Relaxed structures: Hf3Ta2

In Hf3Ta2, every Ta atom was replaced by V or Nb. Each began in the structure of Hf3Ta2, and the atoms and the lattice relaxed within its symmetry.

Hf3Ta2 (P3m1), unstable to distortion according to a learned potential, relaxed in PBEsol (GPAW):
{"group": "P3m1", "cell": {"a": 3.039, "c": 25.098}, "sites": [["Hf", "1b", "1/3", "2/3", 0.2487], ["Hf", "1b", "1/3", "2/3", 0.4555], ["Hf", "1c", "2/3", "1/3", 0.1458], ["Hf", "1c", "2/3", "1/3", 0.3524], ["Hf", "1c", "2/3", "1/3", 0.7496], ["Hf", "1c", "2/3", "1/3", 0.9475], ["Ta", "1b", "1/3", "2/3", 0.0465], ["Ta", "1b", "1/3", "2/3", 0.6509], ["Ta", "1b", "1/3", "2/3", 0.8487], ["Ta", "1c", "2/3", "1/3", 0.5543]]}

Hf3V2 (P3m1), held on the lattice of Hf3Ta2, spin-polarized, relaxed in PBEsol (GPAW):
{"group": "P3m1", "cell": {"a": 3.039, "c": 25.098}, "sites": [["Hf", "1b", "1/3", "2/3", 0.2462], ["Hf", "1b", "1/3", "2/3", 0.476], ["Hf", "1c", "2/3", "1/3", 0.1328], ["Hf", "1c", "2/3", "1/3", 0.3612], ["Hf", "1c", "2/3", "1/3", 0.7449], ["Hf", "1c", "2/3", "1/3", 0.9403], ["V", "1b", "1/3", "2/3", 0.0371], ["V", "1b", "1/3", "2/3", 0.6464], ["V", "1b", "1/3", "2/3", 0.8425], ["V", "1c", "2/3", "1/3", 0.5725]]}
